Computed properties of Ba2CoCuN (P4/mmm)

This crystal was derived from Ba2CoAgN (P4/mmm) by replacing Ag by Cu.

How was it computed?
Structure relaxed by r2SCAN in our DFT code. Relaxed separately: the hybrid HSE06 (our DFT code), PBEsol (our DFT code) and the machine-learned potential PET-OMat-S.

Computing times, on virtual CPUs of a shared AMD EPYC server
Method | k-points | One run
r2SCAN (our DFT code) | 6×6×10 | 56 s on 1 CPU
r2SCAN (VASP) | 6×6×10 | not given
PBEsol (our DFT code) | 6×6×10 | 37 s on 1 CPU
r2SCAN+rVV10 (our DFT code) | 6×6×10 | 78 s on 1 CPU
HSE06 (our DFT code) | 5×5×8 | 62 s on 2 CPUs
PET-OMat-S | n/a | under 1 s on 1 CPU
PBEsol+DMFT (w2dynamics) | 10×6×6 | not given
One run is the wall time to compute the 5-atom cell from scratch, at fixed geometry with those k-points, plus any analysis of its bands, orbitals and charges, which differs between methods. DMFT's k-points and times are for primitive cells, which can have fewer atoms, and one run covers its bands and all the iterations of its loop.

A machine-learned potential finds that this structure, once disturbed, distorts and gains at least 7 meV per atom. The properties listed below are for a state with no moment on Co. HSE06 tends to make a metal's bands too wide and its moments too large, so a GGA is often nearer to measurement. The density of states is a broadened average over interpolated bands, and can be 20% or more from the value at the Fermi level itself.

What does the calculation predict?
Property | r2SCAN | HSE06 | PBEsol | PET-OMat-S
Formation energy (eV/atom) | −0.239 | −0.091 | −0.282 | −0.242
Volume per atom (Å³) | 22.88 | 22.84 | 21.97 | 23.50
Bulk modulus (GPa) | 61 | 60 | 64 | 57
Density of states at E_F (states/eV per atom) | 0.45 | 0.41 | 0.46 | n/a
Shear modulus (GPa) | 30 | 30 | 31 | 26
Debye temperature from elasticity (K) | 263 | 262 | 267 | 247
Highest phonon at Γ (cm⁻¹) | n/a | 762 | 829 | 744

It has no band gap in r2SCAN. It has none in HSE06 either. LDA in the program VASP disagrees on the formation energy, giving −0.404 eV/atom. Dynamical mean-field theory (PBEsol+DMFT in w2dynamics; U = 8.1 eV and J = 0.88 eV on Co d; a static U of 6 eV on N p) describes the paramagnet at 600 K. Such results depend on U and J, and some true Mott insulators stay metals. The paramagnet is a Fermi liquid. It has a mass enhancement of 2.3 and unscreened d moments of up to 0.9 μB.

What is known of its stability?
At 0 K, PBEsol finds no imaginary vibration at the zone centre, though PET-OMat-S finds it unstable, with imaginary vibration in a supercell of 80 atoms (down to 37i cm⁻¹).

Where are the atoms?
The crystal is tetragonal (P4/mmm). Its primitive cell in POSCAR format:
Ba2CoCuN
1.0
5.7075 0 0
0 5.7075 0
0 0 3.5115
N Co Cu Ba
1 1 1 2
Direct
0 0 0.5
0 0 0
0.5 0.5 0
0 0.5 0.5
0.5 0 0.5